Relaxed structures: WTiMo2S8

One point defect at a time was put into WTiMo2S8: S vacancy (next to 2 Mo and 1 W); Mo vacancy (site 1 of 2); Mo interstitial. The perfect cell has 24 atoms. Its lattice was held, and the atoms relaxed.

WTiMo2S8 (Pmm2), relaxed in r2SCAN+D3(BJ):
{"group": "Pmm2", "cell": {"a": 3.196, "b": 12.185, "c": 5.574}, "sites": [["Mo", "1b", 0, 0.5, 0.6607], ["Mo", "1c", 0.5, 0, 0.8322], ["S", "2g", 0, 0.1266, 0.6656], ["S", "2g", 0, 0.3723, 0.3324], ["S", "2h", 0.5, 0.1263, 0.167], ["S", "2h", 0.5, 0.3757, 0.8309], ["Ti", "1d", 0.5, 0.5, 0.1808], ["W", "1a", 0, 0, 0.3346]]}

WTiMo2S8 (Pmm2), relaxed in rVV10:
{"group": "Pmm2", "cell": {"a": 3.241, "b": 12.272, "c": 5.653}, "sites": [["Mo", "1a", 0, 0, 0.8323], ["Mo", "1d", 0.5, 0.5, 0.6627], ["S", "2g", 0, 0.1274, 0.1671], ["S", "2g", 0, 0.3745, 0.8311], ["S", "2h", 0.5, 0.1276, 0.6657], ["S", "2h", 0.5, 0.3722, 0.3323], ["Ti", "1b", 0, 0.5, 0.1778], ["W", "1c", 0.5, 0, 0.3348]]}

A neutral S vacancy (next to 2 Mo and 1 W) in WTiMo2S8 (Pmm2), 24-atom cell, relaxed in r2SCAN+D3(BJ):
23
Lattice="-6.3922 0 0 3.1961 0 5.5738 0 12.185 0" pbc="T T T"
S -4.795 4.571 0.938
S -1.597 4.571 0.938
S -4.794 7.601 0.937
S -1.598 7.601 0.937
Mo -4.813 0.015 0.958
Mo -1.579 0.015 0.958
S -3.196 10.654 1.833
S -3.196 1.549 1.886
Mo -3.196 6.087 1.886
Mo 0 6.09 1.886
S 0 10.674 1.871
S -3.196 4.526 3.714
S 0 4.529 3.714
S -3.196 7.64 3.718
S 0 7.641 3.716
W -3.196 12.182 3.708
W 0 12.181 3.698
S -1.604 1.532 4.632
S 1.604 1.532 4.632
Ti -1.598 6.085 4.559
Ti 1.598 6.085 4.559
S -1.573 10.652 4.671
S 1.573 10.652 4.671

A neutral S vacancy (next to 2 Mo and 1 W) in WTiMo2S8 (Pmm2), 24-atom cell, relaxed in rVV10:
23
Lattice="-6.4828 0 0 3.2414 0 5.6535 0 12.2718 0" pbc="T T T"
S -4.863 7.67 0.95
S -1.62 7.67 0.95
Mo -4.881 0.017 0.971
Mo -1.602 0.017 0.971
S -4.863 4.587 0.95
S -1.62 4.587 0.95
S -3.241 1.574 1.911
Mo -3.241 6.132 1.9
Mo 0 6.132 1.901
S -3.241 10.719 1.86
S 0 10.74 1.896
S -3.241 4.558 3.768
S 0 4.559 3.769
S -3.241 7.696 3.77
S 0 7.697 3.769
W -3.241 12.27 3.76
W 0 12.268 3.75
Ti -1.621 6.128 4.644
Ti 1.621 6.128 4.644
S -1.626 1.558 4.698
S 1.626 1.558 4.698
S -1.597 10.716 4.737
S 1.597 10.716 4.737

A neutral Mo vacancy (site 1 of 2) in WTiMo2S8 (Pmm2), 24-atom cell, relaxed in r2SCAN+D3(BJ):
{"group": "Amm2", "cell": {"a": 12.185, "b": 6.392, "c": 11.148}, "sites": [["Mo", "2a", 0, 0, 0.8431], ["Mo", "4e", 0.5, 0.2497, 0.418], ["S", "4c", 0.1231, 0, 0.6686], ["S", "4c", 0.1268, 0, 0.1638], ["S", "4c", 0.3756, 0, 0.3329], ["S", "4c", 0.3757, 0, 0.8328], ["S", "8f", 0.1272, 0.2442, 0.9214], ["S", "8f", 0.3723, 0.2499, 0.582], ["Ti", "2b", 0.5, 0, 0.1581], ["Ti", "2b", 0.5, 0, 0.6581], ["W", "4d", 0, 0.2395, 0.0805]]}

A neutral Mo vacancy (site 1 of 2) in WTiMo2S8 (Pmm2), 24-atom cell, relaxed in rVV10:
{"group": "Amm2", "cell": {"a": 12.272, "b": 6.483, "c": 11.307}, "sites": [["Mo", "2a", 0, 0, 0.8428], ["Mo", "4e", 0.5, 0.2499, 0.4168], ["S", "4c", 0.1242, 0, 0.6689], ["S", "4c", 0.1275, 0, 0.1642], ["S", "4c", 0.3744, 0, 0.3326], ["S", "4c", 0.3744, 0, 0.8325], ["S", "8f", 0.128, 0.2448, 0.9213], ["S", "8f", 0.3721, 0.2498, 0.5819], ["Ti", "2b", 0.5, 0, 0.1594], ["Ti", "2b", 0.5, 0, 0.6594], ["W", "4d", 0, 0.2405, 0.0808]]}

A neutral Mo interstitial in WTiMo2S8 (Pmm2), 24-atom cell, relaxed in r2SCAN+D3(BJ) (doubtful: the cells may differ in a second way, such as a distortion that only some of them made, so their differences needn't come from the stated change):
25
Lattice="-6.3922 0 0 3.1961 0 5.5738 0 12.185 0" pbc="T T T"
S -2.384 4.667 0.437
S -5.58 4.626 0.462
S -5.58 7.709 0.482
S -2.384 7.706 0.474
Mo -3.963 0.065 1.412
Mo -0.804 0.065 1.412
Mo -4.021 6.159 1.385
Mo -0.746 6.159 1.385
S -2.384 1.619 2.33
S 0.812 1.615 2.335
S -2.384 10.678 2.328
S 0.812 10.695 2.326
S -3.965 7.721 3.242
S -0.802 7.721 3.242
S -3.981 4.649 3.264
S -0.787 4.649 3.264
W 0.812 0.028 4.177
W -2.384 0.059 4.151
Mo 0.812 3.149 4.181
Ti -2.384 6.197 4.179
Ti 0.812 6.263 4.158
S -0.788 1.603 5.104
S 2.413 1.603 5.104
S -0.791 10.698 5.111
S 2.416 10.698 5.111

A neutral Mo interstitial in WTiMo2S8 (Pmm2), 24-atom cell, relaxed in rVV10 (doubtful: the cells may differ in a second way, such as a distortion that only some of them made, so their differences needn't come from the stated change):
25
Lattice="-6.4828 0 0 3.2414 0 5.6535 0 12.2718 0" pbc="T T T"
S -2.417 4.702 0.449
S -5.659 4.662 0.468
S -5.659 7.798 0.489
S -2.417 7.793 0.482
Mo -4.018 0.044 1.432
Mo -0.817 0.044 1.432
Mo -4.074 6.222 1.402
Mo -0.76 6.222 1.402
S -2.417 1.624 2.359
S 0.824 1.624 2.361
S -2.417 10.717 2.356
S 0.824 10.74 2.358
S -4.036 4.696 3.318
S -0.799 4.696 3.318
S -4.023 7.802 3.292
S -0.812 7.802 3.292
W -2.417 0.035 4.201
W 0.824 0.011 4.233
Mo 0.824 3.179 4.235
Ti 0.824 6.327 4.225
Ti -2.417 6.263 4.257
S -0.806 1.608 5.177
S 2.454 1.608 5.177
S -0.8 10.743 5.18
S 2.449 10.743 5.18
